Relaxed structures: Hf3C2N

Biaxial strain was applied to Hf3C2N in the (010) plane. Positive strain is tensile. Indices refer to the conventional cell of the ordered crystal (C2/m). On the cubic axes of the simpler crystal in which C and N aren't told apart, (010) is of the type {110}. The atoms and the rest of the lattice relaxed, so that the only stress is the imposed one.

Hf3C2N (C2/m), relaxed in r2SCAN (VASP):
{"group": "C2/m", "cell": {"a": 14.153, "b": 3.249, "c": 6.507, "beta": 103.27}, "sites": [["C", "4i", 0.0005, 0, 0.7534], ["C", "4i", 0.1677, 0.5, 0.5857], ["Hf", "2b", 0, 0.5, 0], ["Hf", "2d", 0, 0.5, 0.5], ["Hf", "4i", 0.166, 0, 0.8292], ["Hf", "4i", 0.1664, 0, 0.3364], ["N", "4i", 0.1673, 0.5, 0.0815]]}

Hf3C2N (C2/m), relaxed in revTPSS (VASP):
{"group": "C2/m", "cell": {"a": 14.125, "b": 3.244, "c": 6.493, "beta": 103.28}, "sites": [["C", "4i", 0.0004, 0, 0.753], ["C", "4i", 0.1676, 0.5, 0.5854], ["Hf", "2b", 0, 0.5, 0], ["Hf", "2d", 0, 0.5, 0.5], ["Hf", "4i", 0.1662, 0, 0.8297], ["Hf", "4i", 0.1665, 0, 0.3361], ["N", "4i", 0.1672, 0.5, 0.0818]]}

Hf3C2N (C2/m), +0.75% biaxial strain in the (010) plane, relaxed in r2SCAN (VASP):
{"group": "C2/m", "cell": {"a": 14.259, "b": 3.238, "c": 6.556, "beta": 103.27}, "sites": [["C", "4i", 0.0005, 0, 0.7534], ["C", "4i", 0.1677, 0.5, 0.5857], ["Hf", "2b", 0, 0.5, 0], ["Hf", "2d", 0, 0.5, 0.5], ["Hf", "4i", 0.1659, 0, 0.8289], ["Hf", "4i", 0.1664, 0, 0.3366], ["N", "4i", 0.1673, 0.5, 0.0815]]}

Hf3C2N (C2/m), +0.75% biaxial strain in the (010) plane, relaxed in PBEsol (VASP):
{"group": "C2/m", "cell": {"a": 14.18, "b": 3.22, "c": 6.517, "beta": 103.28}, "sites": [["C", "4i", 0.0004, 0, 0.7529], ["C", "4i", 0.1676, 0.5, 0.5854], ["Hf", "2b", 0, 0.5, 0], ["Hf", "2d", 0, 0.5, 0.5], ["Hf", "4i", 0.1662, 0, 0.8301], ["Hf", "4i", 0.1665, 0, 0.3358], ["N", "4i", 0.1672, 0.5, 0.0818]]}

Hf3C2N (C2/m), +1.5% biaxial strain in the (010) plane, relaxed in r2SCAN (VASP):
{"group": "C2/m", "cell": {"a": 14.365, "b": 3.227, "c": 6.604, "beta": 103.27}, "sites": [["C", "4i", 0.0005, 0, 0.7534], ["C", "4i", 0.1677, 0.5, 0.5857], ["Hf", "2b", 0, 0.5, 0], ["Hf", "2d", 0, 0.5, 0.5], ["Hf", "4i", 0.1657, 0, 0.8287], ["Hf", "4i", 0.1665, 0, 0.3368], ["N", "4i", 0.1673, 0.5, 0.0815]]}

Hf3C2N (C2/m), +1.5% biaxial strain in the (010) plane, relaxed in PBEsol (VASP):
{"group": "C2/m", "cell": {"a": 14.285, "b": 3.209, "c": 6.566, "beta": 103.28}, "sites": [["C", "4i", 0.0004, 0, 0.7529], ["C", "4i", 0.1676, 0.5, 0.5854], ["Hf", "2b", 0, 0.5, 0], ["Hf", "2d", 0, 0.5, 0.5], ["Hf", "4i", 0.166, 0, 0.8298], ["Hf", "4i", 0.1666, 0, 0.336], ["N", "4i", 0.1672, 0.5, 0.0818]]}

Hf3C2N (C2/m), +2.25% biaxial strain in the (010) plane, relaxed in r2SCAN (VASP):
{"group": "C2/m", "cell": {"a": 14.471, "b": 3.217, "c": 6.653, "beta": 103.27}, "sites": [["C", "4i", 0.0005, 0, 0.7534], ["C", "4i", 0.1678, 0.5, 0.5856], ["Hf", "2b", 0, 0.5, 0], ["Hf", "2d", 0, 0.5, 0.5], ["Hf", "4i", 0.1655, 0, 0.8284], ["Hf", "4i", 0.1665, 0, 0.337], ["N", "4i", 0.1674, 0.5, 0.0814]]}

Hf3C2N (C2/m), +2.25% biaxial strain in the (010) plane, relaxed in PBEsol (VASP):
{"group": "C2/m", "cell": {"a": 14.391, "b": 3.198, "c": 6.614, "beta": 103.28}, "sites": [["C", "4i", 0.0004, 0, 0.7529], ["C", "4i", 0.1677, 0.5, 0.5854], ["Hf", "2b", 0, 0.5, 0], ["Hf", "2d", 0, 0.5, 0.5], ["Hf", "4i", 0.1659, 0, 0.8296], ["Hf", "4i", 0.1666, 0, 0.3362], ["N", "4i", 0.1673, 0.5, 0.0818]]}

Hf3C2N (C2/m), +2.25% biaxial strain in the (010) plane, relaxed in revTPSS (VASP):
{"group": "C2/m", "cell": {"a": 14.443, "b": 3.211, "c": 6.639, "beta": 103.28}, "sites": [["C", "4i", 0.0004, 0, 0.7529], ["C", "4i", 0.1676, 0.5, 0.5854], ["Hf", "2b", 0, 0.5, 0], ["Hf", "2d", 0, 0.5, 0.5], ["Hf", "4i", 0.1657, 0, 0.829], ["Hf", "4i", 0.1666, 0, 0.3366], ["N", "4i", 0.1673, 0.5, 0.0818]]}

Hf3C2N (C2/m), +2.25% biaxial strain in the (010) plane, other dimensions held, relaxed in r2SCAN (VASP):
{"group": "C2/m", "cell": {"a": 14.471, "b": 3.249, "c": 6.653, "beta": 103.27}, "sites": [["C", "4i", 0.0005, 0, 0.7535], ["C", "4i", 0.1678, 0.5, 0.5857], ["Hf", "2b", 0, 0.5, 0], ["Hf", "2d", 0, 0.5, 0.5], ["Hf", "4i", 0.1656, 0, 0.8282], ["Hf", "4i", 0.1665, 0, 0.3372], ["N", "4i", 0.1673, 0.5, 0.0814]]}

Hf3C2N (C2/m), +2.25% biaxial strain in the (010) plane, other dimensions held, relaxed in PBEsol (VASP):
{"group": "C2/m", "cell": {"a": 14.391, "b": 3.232, "c": 6.614, "beta": 103.28}, "sites": [["C", "4i", 0.0004, 0, 0.753], ["C", "4i", 0.1677, 0.5, 0.5854], ["Hf", "2b", 0, 0.5, 0], ["Hf", "2d", 0, 0.5, 0.5], ["Hf", "4i", 0.1659, 0, 0.8294], ["Hf", "4i", 0.1666, 0, 0.3363], ["N", "4i", 0.1672, 0.5, 0.0817]]}
